Crystal record: Ag2FeCuP2O8 (P-4)

This crystal was modelled from AgCuAsO4 (I-4) by replacing 50% of the Cu by Fe in an ordered pattern, then replacing As by P.

Method
The geometry is from PBEsol (our DFT code, 420 eV cutoff) under symmetry constraints. Values from the hybrid HSE06 (our DFT code) and the machine-learned potential PET-OMat-S follow a separate relaxation.

Computing times, on virtual CPUs of a shared AMD EPYC server
Method | k-points | One run
PBEsol (our DFT code) | 5×5×5 | 1.8 min on 1 CPU
OFR2 (VASP) | 5×5×5 | not given
r2SCAN (our DFT code) | 5×5×5 | 85 s on 1 CPU
HSE06 (our DFT code) | 5×5×5 | 88 s on 8 CPUs
HSE06 (VASP) | 3×3×3 | not given
PET-OMat-S | n/a | under 1 s on 1 CPU
One run is the wall time to compute the 14-atom cell from scratch, at fixed geometry with those k-points, plus any analysis of its bands, orbitals and charges, which differs between methods.

The formation energy's elemental references include orthorhombic P. Bulk Ag2FeCuP2O8 was computed with parallel spins. At its relaxed geometry under PBEsol, the lower of two antiparallel starts ends within 15 meV per magnetic atom, so the true order is left open.

Structure
The crystal is tetragonal (P-4). Its primitive cell in extended XYZ format, in Å:
14
Lattice="0 5.4947 0 5.4947 0 0 0 0 -6.0826" pbc="T T T"
O 4.77 1.693 -2.401
O 1.987 4.447 -5.427
O 1.048 1.987 -0.655
O 3.802 4.77 -3.682
O 3.507 1.048 -5.427
O 0.725 3.802 -2.401
O 1.693 0.725 -3.682
O 4.447 3.507 -0.655
Fe 0 0 -3.041
Cu 2.747 2.747 0
P 2.747 0 -4.587
P 0 2.747 -1.496
Ag 0 0 0
Ag 2.747 2.747 -3.041

Properties
Method | Band gap (eV) | Formation energy (eV/atom) | Spin moment per atom (μB) | Volume per atom (Å³)
PBEsol | 0.00 | −1.384 | 0.36 | 13.12
HSE06 | 1.50 | −1.601 | 0.36 | 14.10
PET-OMat-S | n/a | n/a | n/a | 14.28

It has no band gap in PBEsol. PBEsol in the program GPAW has no result, as it didn't converge within the allowed steps. PBEsol+DMFT in the program w2dynamics has no result, as it moved more charge than its fixed density allows.

Stability
At 0 K, PBEsol finds no imaginary vibration at the zone centre.